Li2Ti2VO7 (P21/m)

The starting structure is that of Li2Ti3O7 (P21/m), with the Ti on one of its sites replaced by V.

VASP relaxed the atoms and the lattice in PBE+U, with PBE PAW potentials (Li_sv, O, Ti_pv, V_pv), a 520 eV cutoff, Gaussian smearing of 0.05 eV, U = 3.25 eV on V d and 3×6×3 k-points along the computed cell's own vectors. r2SCAN was run once at that geometry, with no U, from the same starting spins. The spins are collinear and spin–orbit coupling is left out, so no moment has an orbital part. An atom's moment is the part within a sphere round it, so the atoms' moments needn't add up to the cell's. In a test, such moments on V to Ni lay typically 0.2 to 0.4 μB from measured ordered moments. In a test, a search of spin orders like the one below ended with antiparallel spins for three in four known antiferromagnets, and with parallel ones for seven in eight ferromagnets.

Computing times, on virtual CPUs of a shared Intel Xeon server
Method | k-points | Work | Runs | Total CPU time
PBE+U (VASP) | 3×6×3 | 1 cell of 24 atoms, relaxed | 3 | 63 min
r2SCAN (VASP) | 3×6×3 | 1 cell of 24 atoms, fixed geometry | 1 | 50 min
A total includes any relaxation, mostly from another method's geometry, and further runs for band edges, spin states, other properties or references, whose cells and meshes can differ.

The PBE+U formation energy is against the pure elements, each relaxed by the same method but with no U on V. It includes the fitted corrections of Wang et al. (2021) that the Materials Project uses: −0.687 eV for each O and −1.700 eV for each V. In a test on known compounds, such values lay typically 0.05 eV per atom from measured enthalpies, and over 0.18 in one case of ten. It doesn't show whether the crystal is stable against other compounds.

The crystal is monoclinic, P21/m (No. 11), with a = 7.536 Å, b = 3.787 Å, c = 9.425 Å, β = 97.2°. These and the sites are of the conventional cell, and the computed one has 24 atoms.

Element | Site | Position | Spin moment in PBE+U (μB) | Spin moment in r2SCAN (μB)
Li | 2e | 0.3959, 1/4, 0.1717 | 0.00 | 0.00
Li | 2e | 0.5712, 1/4, 0.5982 | 0.00 | 0.00
O | 2e | 0.2567, 3/4, 0.1658 | 0.00 | 0.00
O | 2e | 0.1788, 3/4, 0.4471 | 0.00 | 0.00
O | 2e | 0.5106, 1/4, 0.3733 | 0.00 | 0.00
O | 2e | 0.6467, 1/4, 0.1219 | −0.07 | −0.08
O | 2e | 0.9897, 1/4, 0.2411 | 0.00 | 0.00
O | 2e | 0.1990, 1/4, 0.6660 | 0.00 | 0.00
O | 2e | 0.0900, 1/4, 0.9535 | 0.00 | 0.00
Ti | 2e | 0.7413, 1/4, 0.3496 | 0.00 | 0.00
Ti | 2e | 0.0562, 3/4, 0.2714 | 0.02 | 0.03
V | 2e | 0.8388, 1/4, 0.0388 | 1.03 | 1.00

Net spin moment of the 24-atom cell: PBE+U gives 2.00 μB, r2SCAN gives 2.00 μB
Formation energy: PBE+U gives −2.984 eV/atom
Volume: PBE+U gives 11.12 Å³ per atom

In PBE+U the state given has parallel spins, and a gap at the computed k-points. Its spins started with sizes of 0.6 μB on Ti and 3 μB on V. The crystal was first relaxed from a start with parallel spins, and one other pattern of signs was then tried at that geometry. The first state is the one given. The other had antiparallel spins that cancel, and lay 1 meV per atom of V above it. So small a difference leaves the true order open. The relaxation kept the symmetry of the atoms and their starting spins. Any distortions of under 0.02 Å were then averaged out.